Relaxed structures: Cu2ZnGeTe4

In Cu2ZnGeTe4, one Ge atom in 4 was replaced by Na or Rh. All runs used one cell of 32 atoms, in which the atoms and the lattice relaxed.

Cu2ZnGeTe4 (I-4), relaxed in N12 (VASP):
{"group": "I-4", "cell": {"a": 6.013, "c": 11.91}, "sites": [["Cu", "2a", 0, 0, 0], ["Cu", "2d", 0, 0.5, 0.75], ["Ge", "2c", 0, 0.5, 0.25], ["Te", "8g", 0.2404, 0.248, 0.8762], ["Zn", "2b", 0, 0, 0.5]]}

Na substituting for Ge in Cu2ZnGeTe4 (I-4), 1 in 4, relaxed in r2SCAN (our DFT code):
{"group": "I-4", "cell": {"a": 8.524, "c": 24.293}, "sites": [["Cu", "4e", 0, 0, 0.2514], ["Cu", "4f", 0, 0.5, 0.5075], ["Cu", "8g", 0.2418, 0.2554, 0.3773], ["Ge", "2a", 0, 0, 0], ["Ge", "2b", 0, 0, 0.5], ["Ge", "2c", 0, 0.5, 0.25], ["Na", "2d", 0, 0.5, 0.75], ["Te", "8g", 0.004, 0.7544, 0.187], ["Te", "8g", 0.0049, 0.2501, 0.9338], ["Te", "8g", 0.0068, 0.2653, 0.4424], ["Te", "8g", 0.0093, 0.7755, 0.6794], ["Zn", "8g", 0.2377, 0.7532, 0.3755]]}

Na substituting for Ge in Cu2ZnGeTe4 (I-4), 1 in 4, relaxed in PBEsol (our DFT code):
{"group": "I-4", "cell": {"a": 8.427, "c": 24.255}, "sites": [["Cu", "4e", 0, 0, 0.2496], ["Cu", "4f", 0, 0.5, 0.5084], ["Cu", "8g", 0.2408, 0.2559, 0.3772], ["Ge", "2a", 0, 0, 0], ["Ge", "2b", 0, 0, 0.5], ["Ge", "2c", 0, 0.5, 0.25], ["Na", "2d", 0, 0.5, 0.75], ["Te", "8g", 0.0046, 0.756, 0.1864], ["Te", "8g", 0.0056, 0.2518, 0.933], ["Te", "8g", 0.0077, 0.2684, 0.4424], ["Te", "8g", 0.0097, 0.7799, 0.6794], ["Zn", "8g", 0.2368, 0.7526, 0.3758]]}

Na substituting for Ge in Cu2ZnGeTe4 (I-4), 1 in 4, relaxed in N12 (VASP):
{"group": "I-4", "cell": {"a": 8.463, "c": 24.384}, "sites": [["Cu", "4e", 0, 0, 0.2481], ["Cu", "4f", 0, 0.5, 0.5085], ["Cu", "8g", 0.2408, 0.253, 0.3776], ["Ge", "2a", 0, 0, 0], ["Ge", "2b", 0, 0, 0.5], ["Ge", "2c", 0, 0.5, 0.25], ["Na", "2d", 0, 0.5, 0.75], ["Te", "8g", 0.0045, 0.2496, 0.9334], ["Te", "8g", 0.0052, 0.7521, 0.1862], ["Te", "8g", 0.0074, 0.2657, 0.4431], ["Te", "8g", 0.0079, 0.7842, 0.6792], ["Zn", "8g", 0.2358, 0.7514, 0.3761]]}

Na substituting for Ge in Cu2ZnGeTe4 (I-4), 1 in 4, relaxed in r2SCAN+rVV10 (our DFT code):
{"group": "I-4", "cell": {"a": 8.465, "c": 24.217}, "sites": [["Cu", "4e", 0, 0, 0.251], ["Cu", "4f", 0, 0.5, 0.5082], ["Cu", "8g", 0.2409, 0.2561, 0.3774], ["Ge", "2a", 0, 0, 0], ["Ge", "2b", 0, 0, 0.5], ["Ge", "2c", 0, 0.5, 0.25], ["Na", "2d", 0, 0.5, 0.75], ["Te", "8g", 0.0039, 0.7548, 0.1869], ["Te", "8g", 0.0049, 0.2499, 0.9335], ["Te", "8g", 0.0067, 0.2663, 0.4425], ["Te", "8g", 0.0097, 0.7754, 0.6796], ["Zn", "8g", 0.2373, 0.7531, 0.3755]]}

Na substituting for Ge in Cu2ZnGeTe4 (I-4), 1 in 4, relaxed in HSE06 (our DFT code):
{"group": "I-4", "cell": {"a": 8.518, "c": 24.618}, "sites": [["Cu", "4e", 0, 0, 0.2488], ["Cu", "4f", 0, 0.5, 0.509], ["Cu", "8g", 0.2407, 0.2539, 0.3779], ["Ge", "2a", 0, 0, 0], ["Ge", "2b", 0, 0, 0.5], ["Ge", "2c", 0, 0.5, 0.25], ["Na", "2d", 0, 0.5, 0.75], ["Te", "8g", 0.0033, 0.2459, 0.9339], ["Te", "8g", 0.004, 0.7494, 0.187], ["Te", "8g", 0.007, 0.2633, 0.444], ["Te", "8g", 0.008, 0.783, 0.6788], ["Zn", "8g", 0.2344, 0.7513, 0.3763]]}

Rh substituting for Ge in Cu2ZnGeTe4 (I-4), 1 in 4, relaxed in r2SCAN (our DFT code):
{"group": "I-4", "cell": {"a": 8.519, "c": 23.711}, "sites": [["Cu", "4e", 0, 0, 0.251], ["Cu", "4f", 0, 0.5, 0.5003], ["Cu", "8g", 0.2474, 0.7516, 0.6257], ["Ge", "2a", 0, 0, 0], ["Ge", "2b", 0, 0, 0.5], ["Ge", "2c", 0, 0.5, 0.25], ["Rh", "2d", 0, 0.5, 0.75], ["Te", "8g", 0.0054, 0.7553, 0.1868], ["Te", "8g", 0.0054, 0.256, 0.9359], ["Te", "8g", 0.0055, 0.255, 0.4364], ["Te", "8g", 0.0086, 0.7496, 0.6903], ["Zn", "8g", 0.2428, 0.2487, 0.6271]]}

Rh substituting for Ge in Cu2ZnGeTe4 (I-4), 1 in 4, relaxed in PBEsol (our DFT code):
{"group": "I-4", "cell": {"a": 8.45, "c": 23.53}, "sites": [["Cu", "4e", 0, 0, 0.2515], ["Cu", "4f", 0, 0.5, 0.0003], ["Cu", "8g", 0.2484, 0.7509, 0.6256], ["Ge", "2a", 0, 0, 0], ["Ge", "2b", 0, 0, 0.5], ["Ge", "2c", 0, 0.5, 0.25], ["Rh", "2d", 0, 0.5, 0.75], ["Te", "8g", 0.0057, 0.7585, 0.1867], ["Te", "8g", 0.0059, 0.257, 0.4358], ["Te", "8g", 0.0061, 0.2588, 0.9359], ["Te", "8g", 0.0097, 0.7488, 0.6901], ["Zn", "8g", 0.2429, 0.2495, 0.6271]]}

Rh substituting for Ge in Cu2ZnGeTe4 (I-4), 1 in 4, relaxed in N12 (VASP):
{"group": "I-4", "cell": {"a": 8.491, "c": 23.613}, "sites": [["Cu", "4e", 0, 0, 0.2512], ["Cu", "4f", 0, 0.5, 0.5], ["Cu", "8g", 0.2482, 0.7511, 0.6257], ["Ge", "2a", 0, 0, 0], ["Ge", "2b", 0, 0, 0.5], ["Ge", "2c", 0, 0.5, 0.25], ["Rh", "2d", 0, 0.5, 0.75], ["Te", "8g", 0.005, 0.7551, 0.1869], ["Te", "8g", 0.0055, 0.2542, 0.4363], ["Te", "8g", 0.0055, 0.2557, 0.9361], ["Te", "8g", 0.0086, 0.7481, 0.6902], ["Zn", "8g", 0.2431, 0.2493, 0.6269]]}

Rh substituting for Ge in Cu2ZnGeTe4 (I-4), 1 in 4, relaxed in r2SCAN+rVV10 (our DFT code):
{"group": "I-4", "cell": {"a": 8.477, "c": 23.55}, "sites": [["Cu", "4e", 0, 0, 0.2508], ["Cu", "4f", 0, 0.5, 0.5005], ["Cu", "8g", 0.2476, 0.7518, 0.6256], ["Ge", "2a", 0, 0, 0], ["Ge", "2b", 0, 0, 0.5], ["Ge", "2c", 0, 0.5, 0.25], ["Rh", "2d", 0, 0.5, 0.75], ["Te", "8g", 0.0053, 0.2561, 0.9358], ["Te", "8g", 0.0053, 0.7556, 0.1867], ["Te", "8g", 0.0054, 0.2555, 0.4365], ["Te", "8g", 0.0091, 0.7502, 0.6903], ["Zn", "8g", 0.2425, 0.2484, 0.6272]]}
